Relaxed structures: HfWO4

One point defect at a time was put into HfWO4: O vacancy; Hf-on-W antisite; Cu interstitial. The perfect cell has 24 atoms. Its lattice was held, and the atoms relaxed.

A neutral O vacancy in HfWO4 (P4/mmm), 24-atom cell, relaxed in PBE (Quantum ESPRESSO):
23
Lattice="3.576 3.576 4.9255 -3.576 3.576 -4.9255 -3.576 -3.576 4.9255" pbc="T T T"
O -3.576 1.788 -1.453
O -1.894 3.712 -1.119
Hf -3.576 0.087 0.099
Hf -3.576 3.489 0.099
O 0 1.788 0.94
O -3.576 1.788 1.067
O 0 5.364 1.171
O -5.458 0.007 1.417
O -1.694 0.007 1.417
O -1.694 3.569 1.417
W -1.761 5.364 2.435
W 1.761 5.364 2.435
W -1.245 1.788 2.567
W 1.245 1.788 2.567
O -3.576 -1.788 3.433
O -3.576 1.788 3.577
O -1.682 0.136 3.807
O -1.682 3.44 3.807
O 1.682 3.44 3.807
Hf -3.576 0.15 4.817
Hf -3.576 3.426 4.817
O 0 1.788 5.99
O -1.882 -0.007 6.342

A neutral Hf-on-W antisite in HfWO4 (P4/mmm), 24-atom cell, relaxed in PBE (Quantum ESPRESSO):
{"group": "I4/mmm", "cell": {"a": 7.152, "c": 9.851}, "sites": [["Hf", "2b", 0, 0, 0.5], ["Hf", "8f", 0.25, 0.25, 0.25], ["O", "16n", 0, 0.2498, 0.1194], ["O", "16n", 0, 0.2517, 0.375], ["W", "2a", 0, 0, 0], ["W", "4c", 0, 0.5, 0]]}

A neutral Cu interstitial in HfWO4 (P4/mmm), 24-atom cell, relaxed in PBE (Quantum ESPRESSO):
{"group": "I4/mmm", "cell": {"a": 7.152, "c": 9.851}, "sites": [["Cu", "2a", 0, 0, 0], ["Hf", "4d", 0, 0.5, 0.25], ["Hf", "4e", 0, 0, 0.2665], ["O", "16n", 0, 0.2505, 0.3824], ["O", "16n", 0, 0.2575, 0.1294], ["W", "8h", 0.2489, 0.2489, 0.5]]}
